Relaxed structures: Ga4AlP4As

In Ga4AlP4As, one Ga atom in 12 (site 1 of 4) was replaced by Si, Zn or Pb. All runs used one cell of 30 atoms, in which the atoms and the lattice relaxed.

Ga4AlP4As (Cm), relaxed in r2SCAN (VASP):
{"group": "Cm", "cell": {"a": 6.73, "b": 3.885, "c": 16.032, "beta": 98.04}, "sites": [["Al", "2a", 0.1989, 0, 0.5953], ["As", "2a", 0.25, 0, 0.7498], ["Ga", "2a", 0.0004, 0, 0.0023], ["Ga", "2a", 0.1017, 0.5, 0.8053], ["Ga", "2a", 0.2995, 0.5, 0.3975], ["Ga", "2a", 0.3994, 0, 0.1998], ["P", "2a", 0.0499, 0, 0.1511], ["P", "2a", 0.1509, 0.5, 0.9536], ["P", "2a", 0.3494, 0.5, 0.5468], ["P", "2a", 0.4498, 0, 0.3486]]}

Ga4AlP4As (Cm), relaxed in PBEsol (VASP):
{"group": "Cm", "cell": {"a": 6.718, "b": 3.879, "c": 16.006, "beta": 98.04}, "sites": [["Al", "2a", 0.3017, 0.5, 0.4049], ["As", "2a", 0.2498, 0.5, 0.25], ["Ga", "2a", 0.1002, 0.5, 0.8003], ["Ga", "2a", 0.2011, 0, 0.6029], ["Ga", "2a", 0.3978, 0, 0.1942], ["Ga", "2a", 0.4991, 0.5, 0.9975], ["P", "2a", 0.0506, 0.5, 0.6516], ["P", "2a", 0.1513, 0, 0.4538], ["P", "2a", 0.3486, 0, 0.046], ["P", "2a", 0.4497, 0.5, 0.8488]]}

Si substituting for Ga (site 1 of 4) in Ga4AlP4As (Cm), 1 in 12, relaxed in r2SCAN (VASP):
30
Lattice="0.017 -6.7352 0.0133 5.8244 -3.3823 -0.0133 1.8818 1.0864 15.7745" pbc="T T T"
P 5.83 -7.952 0.685
P 3.954 -4.462 0.69
P 1.87 -1.093 0.685
Ga 5.822 -7.909 3.059
Ga 3.895 -4.496 3.063
Ga 1.903 -1.121 3.059
As 5.814 -5.656 3.923
As 1.951 -5.619 3.943
As 3.85 -2.255 3.923
Al 1.935 -5.628 6.403
Al 5.807 -5.646 6.383
Al 3.856 -2.266 6.383
P 5.798 -3.398 7.13
P 3.871 -6.761 7.159
P 1.922 -3.384 7.159
Ga 3.871 -6.765 9.526
Ga 1.918 -3.383 9.526
Ga 5.79 -3.402 9.501
P 5.814 -7.898 10.295
P 3.85 -4.522 10.29
P 1.908 -1.133 10.295
Ga 5.787 -7.894 12.647
Ga 3.855 -4.52 12.642
Ga 1.898 -1.159 12.647
P 5.784 -5.653 13.384
P 3.837 -2.282 13.384
P 1.91 -5.642 13.479
Ga 5.776 -5.655 15.72
Ga 3.832 -2.288 15.72
Si 1.899 -5.649 15.75

Si substituting for Ga (site 1 of 4) in Ga4AlP4As (Cm), 1 in 12, relaxed in PBEsol (VASP):
30
Lattice="0.0044 -6.7184 0.0052 5.8161 -3.363 -0.0052 1.9162 1.1063 15.7641" pbc="T T T"
P 5.818 -7.913 0.687
P 3.942 -4.445 0.688
P 1.877 -1.086 0.687
Ga 5.813 -7.876 3.058
Ga 3.896 -4.472 3.058
Ga 1.906 -1.109 3.058
As 1.952 -5.594 3.936
As 5.81 -5.627 3.924
As 3.852 -2.236 3.924
Al 1.937 -5.603 6.4
Al 5.808 -5.614 6.387
Al 3.863 -2.245 6.387
P 5.804 -3.37 7.139
P 3.873 -6.728 7.161
P 1.93 -3.364 7.161
Ga 3.875 -6.731 9.523
Ga 1.929 -3.36 9.523
Ga 5.799 -3.373 9.506
P 5.817 -7.856 10.287
P 3.86 -4.492 10.286
P 1.926 -1.116 10.287
Ga 5.795 -7.849 12.635
Ga 3.871 -4.486 12.633
Ga 1.921 -1.138 12.635
P 5.8 -5.613 13.37
P 3.859 -2.252 13.37
P 1.926 -5.609 13.452
Si 1.921 -5.612 15.724
Ga 5.798 -5.613 15.701
Ga 3.859 -2.254 15.701

Zn substituting for Ga (site 1 of 4) in Ga4AlP4As (Cm), 1 in 12, relaxed in r2SCAN (VASP):
30
Lattice="-0.0025 -6.7172 0.0004 5.8185 -3.3564 -0.0004 1.9386 1.1192 15.8904" pbc="T T T"
P 5.819 -7.835 0.726
P 3.885 -4.473 0.724
P 1.94 -1.116 0.726
Ga 5.814 -7.826 3.046
Ga 3.866 -4.484 3.044
Ga 1.946 -1.125 3.046
As 1.931 -5.601 3.983
As 5.817 -5.586 3.983
As 3.887 -2.243 3.983
Al 1.935 -5.599 6.439
Al 5.816 -5.595 6.441
Al 3.879 -2.239 6.441
P 3.876 -6.716 7.205
P 1.938 -3.359 7.205
P 5.818 -3.356 7.209
Ga 3.873 -6.716 9.584
Ga 1.936 -3.362 9.584
Ga 5.818 -3.357 9.586
P 5.812 -7.833 10.354
P 3.88 -4.476 10.353
P 1.938 -1.124 10.354
Ga 5.83 -7.844 12.729
Ga 3.861 -4.486 12.728
Ga 1.937 -1.103 12.729
P 1.938 -5.597 13.497
P 5.817 -5.596 13.495
P 3.878 -2.238 13.495
Zn 1.94 -5.596 15.85
Ga 5.815 -5.596 15.869
Ga 3.877 -2.239 15.869

Zn substituting for Ga (site 1 of 4) in Ga4AlP4As (Cm), 1 in 12, relaxed in PBEsol (VASP):
30
Lattice="-0.0022 -6.7025 0.0004 5.8056 -3.3493 -0.0004 1.9341 1.1167 15.8646" pbc="T T T"
P 5.805 -7.827 0.711
P 3.88 -4.461 0.712
P 1.928 -1.111 0.711
Ga 5.802 -7.806 3.029
Ga 3.857 -4.474 3.029
Ga 1.945 -1.124 3.029
As 1.926 -5.589 3.971
As 5.806 -5.573 3.972
As 3.88 -2.238 3.972
Al 1.93 -5.587 6.43
Al 5.803 -5.582 6.432
Al 3.87 -2.235 6.432
P 3.867 -6.701 7.204
P 1.933 -3.352 7.204
P 5.805 -3.35 7.209
Ga 3.865 -6.701 9.574
Ga 1.933 -3.354 9.574
Ga 5.807 -3.349 9.578
P 5.8 -7.815 10.342
P 3.872 -4.466 10.342
P 1.935 -1.121 10.342
Ga 5.818 -7.827 12.71
Ga 3.853 -4.477 12.709
Ga 1.934 -1.1 12.71
P 1.933 -5.585 13.481
P 5.804 -5.584 13.474
P 3.87 -2.234 13.474
Zn 1.931 -5.586 15.822
Ga 5.802 -5.585 15.844
Ga 3.868 -2.235 15.844

Pb substituting for Ga (site 1 of 4) in Ga4AlP4As (Cm), 1 in 12, relaxed in r2SCAN (VASP):
30
Lattice="-0.0003 -6.8059 0.0001 5.8943 -3.4027 -0.0001 1.9643 1.1341 15.994" pbc="T T T"
Pb 5.893 -3.403 0.034
P 5.893 -7.657 0.829
P 3.685 -4.678 0.832
P 2.209 -1.277 0.829
Ga 5.893 -7.889 3.172
Ga 3.888 -4.561 3.174
Ga 2.008 -1.16 3.172
As 1.934 -5.689 4.031
As 5.895 -5.636 4.038
As 3.96 -2.285 4.038
Al 1.953 -5.678 6.487
Al 5.894 -5.659 6.499
Al 3.94 -2.275 6.499
P 3.925 -6.804 7.233
P 1.964 -3.408 7.233
P 5.898 -3.401 7.264
Ga 3.92 -6.803 9.612
Ga 1.962 -3.412 9.612
Ga 5.9 -3.399 9.632
P 5.879 -7.93 10.378
P 3.939 -4.532 10.378
P 1.966 -1.152 10.378
Ga 5.874 -7.926 12.742
Ga 3.951 -4.525 12.741
Ga 1.967 -1.158 12.742
P 1.966 -5.671 13.356
P 5.895 -5.67 13.555
P 3.931 -2.269 13.555
Ga 5.892 -5.671 15.933
Ga 3.929 -2.27 15.933

Pb substituting for Ga (site 1 of 4) in Ga4AlP4As (Cm), 1 in 12, relaxed in PBEsol (VASP):
30
Lattice="0.0002 -6.7922 0.0002 5.8821 -3.3963 -0.0002 1.9598 1.1315 15.9616" pbc="T T T"
Pb 5.882 -3.396 0.028
P 5.882 -7.648 0.823
P 3.684 -4.666 0.826
P 2.2 -1.27 0.823
Ga 5.881 -7.877 3.161
Ga 3.882 -4.551 3.164
Ga 2.001 -1.157 3.161
As 1.93 -5.678 4.019
As 5.882 -5.627 4.027
As 3.951 -2.281 4.027
Al 1.948 -5.668 6.478
Al 5.881 -5.648 6.49
Al 3.932 -2.271 6.49
P 3.916 -6.791 7.225
P 1.96 -3.401 7.225
P 5.885 -3.395 7.261
Ga 3.914 -6.789 9.597
Ga 1.96 -3.405 9.597
Ga 5.889 -3.393 9.622
P 5.869 -7.914 10.359
P 3.93 -4.523 10.359
P 1.963 -1.149 10.359
Ga 5.86 -7.909 12.716
Ga 3.941 -4.517 12.715
Ga 1.963 -1.158 12.716
P 1.96 -5.661 13.329
P 5.882 -5.658 13.523
P 3.923 -2.265 13.523
Ga 5.882 -5.659 15.894
Ga 3.922 -2.265 15.894
